Relaxed structures: MnZnPI

Biaxial strain was applied to MnZnPI in the (010) plane. Positive strain is tensile. Indices refer to the conventional cell of the ordered crystal (Cm). The atoms and the rest of the lattice relaxed, so that the only stress is the imposed one.

MnZnPI (Cm), +0.75% biaxial strain in the (010) plane, spin-polarized, relaxed in PBE (GPAW):
{"group": "Cm", "cell": {"a": 7.105, "b": 4.189, "c": 7.561, "beta": 108.0}, "sites": [["I", "2a", 0.3797, 0, 0.1372], ["Mn", "2a", 0.0254, 0.5, 0.5751], ["P", "2a", 0.3713, 0.5, 0.612], ["Zn", "2a", 0.4736, 0.5, 0.9258]]}

MnZnPI (Cm), +1.5% biaxial strain in the (010) plane, spin-polarized, relaxed in PBE (GPAW):
{"group": "Cm", "cell": {"a": 7.158, "b": 4.171, "c": 7.617, "beta": 108.0}, "sites": [["I", "2a", 0.3779, 0, 0.1352], ["Mn", "2a", 0.0276, 0.5, 0.5766], ["P", "2a", 0.3717, 0.5, 0.6132], ["Zn", "2a", 0.4728, 0.5, 0.925]]}

MnZnPI (Cm), +2.25% biaxial strain in the (010) plane, spin-polarized, relaxed in PBE (GPAW):
{"group": "Cm", "cell": {"a": 7.211, "b": 4.155, "c": 7.674, "beta": 108.0}, "sites": [["I", "2a", 0.1239, 0.5, 0.8671], ["Mn", "2a", 0.4701, 0, 0.4215], ["P", "2a", 0.1278, 0, 0.3857], ["Zn", "2a", 0.0282, 0, 0.0758]]}

MnZnPI (Cm), +2.25% biaxial strain in the (010) plane, other dimensions held, spin-polarized, relaxed in PBE (GPAW):
{"group": "Cm", "cell": {"a": 7.211, "b": 4.208, "c": 7.674, "beta": 108.0}, "sites": [["I", "2a", 0.3767, 0, 0.1313], ["Mn", "2a", 0.0286, 0.5, 0.5807], ["P", "2a", 0.3719, 0.5, 0.6139], ["Zn", "2a", 0.4728, 0.5, 0.9241]]}
